Relaxed structures: AuSn

In AuSn, every Sn atom was replaced by Li, Zn or Cd. Each began in the structure of AuSn, and the atoms and the lattice relaxed within its symmetry.

AuSn (P63/mmc), relaxed in PBE (CP2K):
{"group": "P6_3/mmc", "cell": {"a": 4.443, "c": 5.641}, "sites": [["Au", "2a", 0, 0, 0], ["Sn", "2c", "1/3", "2/3", 0.25]]}

AuLi (P63/mmc), relaxed in PBEsol (VASP) (doubtful):
{"group": "P6_3/mmc", "cell": {"a": 3.936, "c": 5.355}, "sites": [["Au", "2a", 0, 0, 0], ["Li", "2c", "1/3", "2/3", 0.25]]}

AuLi (P63/mmc), relaxed in LDA (Quantum ESPRESSO):
{"group": "P6_3/mmc", "cell": {"a": 3.837, "c": 5.321}, "sites": [["Au", "2a", 0, 0, 0], ["Li", "2c", "1/3", "2/3", 0.25]]}

AuZn (P63/mmc), relaxed in PBEsol (VASP):
{"group": "P6_3/mmc", "cell": {"a": 3.942, "c": 5.375}, "sites": [["Au", "2a", 0, 0, 0], ["Zn", "2c", "1/3", "2/3", 0.25]]}

AuZn (P63/mmc), relaxed in LDA (Quantum ESPRESSO):
{"group": "P6_3/mmc", "cell": {"a": 3.881, "c": 5.343}, "sites": [["Au", "2a", 0, 0, 0], ["Zn", "2c", "1/3", "2/3", 0.25]]}

AuCd (P63/mmc), relaxed in PBEsol (VASP):
{"group": "P6_3/mmc", "cell": {"a": 4.308, "c": 5.4}, "sites": [["Au", "2a", 0, 0, 0], ["Cd", "2c", "1/3", "2/3", 0.25]]}

AuCd (P63/mmc), relaxed in LDA (Quantum ESPRESSO):
{"group": "P6_3/mmc", "cell": {"a": 4.22, "c": 5.358}, "sites": [["Au", "2a", 0, 0, 0], ["Cd", "2c", "1/3", "2/3", 0.25]]}

AuCd (P63/mmc), relaxed in PBE (CP2K):
{"group": "P6_3/mmc", "cell": {"a": 4.409, "c": 5.482}, "sites": [["Au", "2a", 0, 0, 0], ["Cd", "2c", "1/3", "2/3", 0.25]]}

AuLi (P63/mmc), held on the lattice of AuSn, relaxed in PBEsol (VASP):
{"group": "P6_3/mmc", "cell": {"a": 4.334, "c": 5.531}, "sites": [["Au", "2a", 0, 0, 0], ["Li", "2c", "1/3", "2/3", 0.25]]}

AuLi (P63/mmc), held on the lattice of AuSn, relaxed in LDA (Quantum ESPRESSO):
{"group": "P6_3/mmc", "cell": {"a": 4.291, "c": 5.489}, "sites": [["Au", "2a", 0, 0, 0], ["Li", "2c", "1/3", "2/3", 0.25]]}

AuLi (P63/mmc), held on the lattice of AuSn, relaxed in PBE (CP2K):
{"group": "P6_3/mmc", "cell": {"a": 4.443, "c": 5.641}, "sites": [["Au", "2a", 0, 0, 0], ["Li", "2c", "1/3", "2/3", 0.25]]}
